Relaxed structures: LaRh3B

The amount of O in LaRh3B was varied, by putting it in place of one B atom in cells of 35 and 20 atoms. In each cell the atoms and the lattice relaxed.

LaRh3B (Pm-3m), relaxed in PW91 (VASP):
{"group": "Pm-3m", "cell": {"a": 4.285}, "sites": [["B", "1b", 0.5, 0.5, 0.5], ["La", "1a", 0, 0, 0], ["Rh", "3c", 0, 0.5, 0.5]]}

LaRh3B (Pm-3m), relaxed in LAK (VASP):
{"group": "Pm-3m", "cell": {"a": 4.333}, "sites": [["B", "1b", 0.5, 0.5, 0.5], ["La", "1a", 0, 0, 0], ["Rh", "3c", 0, 0.5, 0.5]]}

O substituting for B in LaRh3B (Pm-3m), 14.3% O, relaxed in r2SCAN (our DFT code):
{"group": "R-3", "cell": {"a": 15.979, "c": 7.373}, "sites": [["B", "18f", 0.0467, 0.8106, 0.6696], ["La", "3b", 0, 0, 0.5], ["La", "18f", 0.0487, 0.8063, 0.1708], ["O", "3a", 0, 0, 0], ["Rh", "9d", 0, 0.5, 0.5], ["Rh", "18f", 0.0227, 0.4055, 0.8285], ["Rh", "18f", 0.0258, 0.8994, 0.8455], ["Rh", "18f", 0.0703, 0.2127, 0.5006]]}

O substituting for B in LaRh3B (Pm-3m), 14.3% O, relaxed in PBEsol (our DFT code):
{"group": "R-3", "cell": {"a": 15.84, "c": 7.315}, "sites": [["B", "18f", 0.0468, 0.2364, 0.1691], ["La", "3a", 0, 0, 0], ["La", "18f", 0.0486, 0.242, 0.6703], ["O", "3b", 0, 0, 0.5], ["Rh", "9e", 0, 0.5, 0], ["Rh", "18f", 0.0232, 0.6177, 0.3296], ["Rh", "18f", 0.0255, 0.1245, 0.3427], ["Rh", "18f", 0.0707, 0.8577, 0.0007]]}

O substituting for B in LaRh3B (Pm-3m), 25% O, relaxed in r2SCAN (our DFT code):
{"group": "Im-3m", "cell": {"a": 8.538}, "sites": [["B", "6b", 0, 0, 0.5], ["La", "8c", 0.25, 0.25, 0.25], ["O", "2a", 0, 0, 0], ["Rh", "12d", 0, 0.25, 0.5], ["Rh", "12e", 0, 0, 0.2556]]}

O substituting for B in LaRh3B (Pm-3m), 25% O, relaxed in PBEsol (our DFT code):
{"group": "Im-3m", "cell": {"a": 8.466}, "sites": [["B", "6b", 0, 0, 0.5], ["La", "8c", 0.25, 0.25, 0.25], ["O", "2a", 0, 0, 0], ["Rh", "12d", 0, 0.25, 0.5], ["Rh", "12e", 0, 0, 0.2543]]}

O substituting for B in LaRh3B (Pm-3m), 25% O, relaxed in PW91 (VASP):
{"group": "Im-3m", "cell": {"a": 8.595}, "sites": [["B", "6b", 0, 0, 0.5], ["La", "8c", 0.25, 0.25, 0.25], ["O", "2a", 0, 0, 0], ["Rh", "12d", 0, 0.25, 0.5], ["Rh", "12e", 0, 0, 0.2557]]}

O substituting for B in LaRh3B (Pm-3m), 25% O, relaxed in LAK (VASP):
{"group": "Im-3m", "cell": {"a": 8.702}, "sites": [["B", "6b", 0, 0, 0.5], ["La", "8c", 0.25, 0.25, 0.25], ["O", "2a", 0, 0, 0], ["Rh", "12d", 0, 0.25, 0.5], ["Rh", "12e", 0, 0, 0.258]]}
